Computed properties of SnBi5 (P-62m)

This crystal was modelled from InBi5 (P-62m; itself made from MgBi5 by substitution) by replacing In by Sn.

How was it computed?
We optimised the atoms and lattice with plane-wave PBEsol in VASP, keeping the symmetry. For comparison we relaxed it with the machine-learned potential MACE-MPA-0.

Computing times, on virtual CPUs of a shared server
Method | k-points | One run
PBEsol (VASP) | 7×7×7 | 1.7 min on 1 CPU
r2SCAN (VASP) | 7×7×7 | 4.4 min on 1 CPU
MACE-MPA-0 | n/a | under 1 s on 1 CPU
One run is the wall time to compute the 6-atom cell from scratch, at fixed geometry with those k-points, plus any analysis of its bands, orbitals and charges, which differs between methods.

A machine-learned potential finds that this structure, once disturbed, distorts and gains at least 74 meV per atom. The density of states is a broadened average over interpolated bands, and can be 20% or more from the value at the Fermi level itself. The k-mesh alone can make changes of about 3% in the density of states, so its trend here is hardly resolved.

What does the calculation predict?
Formation energy (eV/atom): PBEsol gives 0.079, MACE-MPA-0 gives 0.097
Volume per atom (Å³): PBEsol gives 29.56, MACE-MPA-0 gives 31.21
Density of states at E_F (states/eV per atom): PBEsol gives 0.57

It has no band gap in PBEsol, and the states at the Fermi level are mainly Bi p. With 10×10×9 k-points in place of 7×7×7, PBEsol gives a density of states at E_F of 0.63 states/eV per atom.

What is known of its stability?
At 0 K, MACE-MPA-0 finds a vibration that is very soft or unstable. In PBEsol it is unstable against its elements.

Where are the atoms?
The crystal is hexagonal, P-62m (No. 189), with a = 6.069 Å, c = 5.562 Å. Its sites are Sn 1b (0, 0, 1/2); Bi 2d (1/3, 2/3, 1/2), 3f (0, 0.3223, 0).